Relaxed structures: LuYCo4

A uniaxial stress strained LuYCo4 along [110]. Positive strain is tensile. The atoms and the rest of the lattice relaxed, so that the only stress is the imposed one.

LuYCo4 (F-43m), -2% uniaxial strain along [110], spin-polarized, relaxed in PBE (VASP):
{"group": "Imm2", "cell": {"a": 4.93, "b": 5.053, "c": 7.196}, "sites": [["Co", "4c", 0.2493, 0.5, 0.1253], ["Co", "4d", 0, 0.2513, 0.3749], ["Lu", "2a", 0, 0, 0.9983], ["Y", "2b", 0, 0.5, 0.7513]]}

LuYCo4 (F-43m), -1% uniaxial strain along [110], spin-polarized, relaxed in PBE (VASP):
{"group": "Imm2", "cell": {"a": 4.98, "b": 5.041, "c": 7.155}, "sites": [["Co", "4c", 0.2492, 0.5, 0.1254], ["Co", "4d", 0, 0.2511, 0.3747], ["Lu", "2a", 0, 0, 0.9991], ["Y", "2b", 0, 0.5, 0.7507]]}

LuYCo4 (F-43m), +1% uniaxial strain along [110], spin-polarized, relaxed in PBE (VASP):
{"group": "Imm2", "cell": {"a": 5.021, "b": 5.081, "c": 7.075}, "sites": [["Co", "4c", 0.2494, 0.5, 0.1256], ["Co", "4d", 0, 0.2509, 0.3745], ["Lu", "2a", 0, 0, 0.9991], ["Y", "2b", 0, 0.5, 0.7507]]}

LuYCo4 (F-43m), +2% uniaxial strain along [110], spin-polarized, relaxed in PBE (VASP):
{"group": "Imm2", "cell": {"a": 5.011, "b": 5.131, "c": 7.037}, "sites": [["Co", "4c", 0.2496, 0.5, 0.1257], ["Co", "4d", 0, 0.251, 0.3745], ["Lu", "2a", 0, 0, 0.9982], ["Y", "2b", 0, 0.5, 0.7515]]}

LuYCo4 (F-43m), +2% uniaxial strain along [110], other dimensions held, spin-polarized, relaxed in PBE (VASP):
{"group": "Imm2", "cell": {"a": 5.031, "b": 5.131, "c": 7.114}, "sites": [["Co", "4c", 0.2495, 0.5, 0.1256], ["Co", "4d", 0, 0.2511, 0.3745], ["Lu", "2a", 0, 0, 0.9985], ["Y", "2b", 0, 0.5, 0.7512]]}
